Trigonal Sc8As3PSe4 from first principles

This crystal was modelled from Sc2AsSe (R-3m) by replacing 25% of the As by P in an ordered pattern.

Our DFT code relaxed the cell in r2SCAN, with our DFT code's soft PAW datasets, plane waves to 500 eV, Gaussian smearing of 0.1 eV. A copy was also relaxed with the hybrid HSE06 (our DFT code), PBEsol (our DFT code) and the machine-learned potential SevenNet-0.

Computing times, on virtual CPUs of a shared AMD EPYC server
Method | k-points | One run
r2SCAN (our DFT code) | 6×6×6 | 1.9 min on 1 CPU
r2SCAN (VASP) | 6×6×6 | not given
PBEsol (our DFT code) | 6×6×6 | 74 s on 1 CPU
r2SCAN+D3(BJ) (our DFT code) | 6×6×6 | 70 s on 2 CPUs
HSE06 (our DFT code) | 6×6×6 | 57 s on 16 CPUs
SevenNet-0 | n/a | under 1 s on 1 CPU
One run is the wall time to compute the 16-atom cell from scratch, at fixed geometry with those k-points, plus any analysis of its bands, orbitals and charges, which differs between methods.

The formation energy's elemental references include orthorhombic P. HSE06 tends to make a metal's bands too wide and its moments too large, so a GGA is often nearer to measurement. The density of states is a broadened average over interpolated bands, and can be 20% or more from the value at the Fermi level itself.

data_Sc8As3PSe4
_symmetry_space_group_name_H-M 'R-3m'
_symmetry_Int_Tables_number 166
_cell_length_a 7.689
_cell_length_b 7.689
_cell_length_c 19.018
_cell_angle_alpha 90
_cell_angle_beta 90
_cell_angle_gamma 120
loop_
_atom_site_label
_atom_site_fract_x
_atom_site_fract_y
_atom_site_fract_z
Sc1 0.1635 0.327 0.0773
Sc2 0 0 0.2548
P1 0 0 0
As1 0 0.5 0
Se1 0 0.5 0.5
Se2 0 0 0.5

Method | Formation energy (eV/atom) | Volume per atom (Å³) | Bulk modulus (GPa) | Density of states within 0.4 eV of E_F (states/eV per atom)
r2SCAN | −1.804 | 20.29 | n/a | 0.41
HSE06 | −1.763 | 20.11 | n/a | 0.33
PBEsol | −1.630 | 19.57 | n/a | 0.40
SevenNet-0 | −1.579 | 20.59 | 76 | n/a

It has no band gap in r2SCAN, and the states at the Fermi level are mainly Sc d. It has none in HSE06 either.

At 0 K, PBEsol finds no imaginary vibration at the zone centre.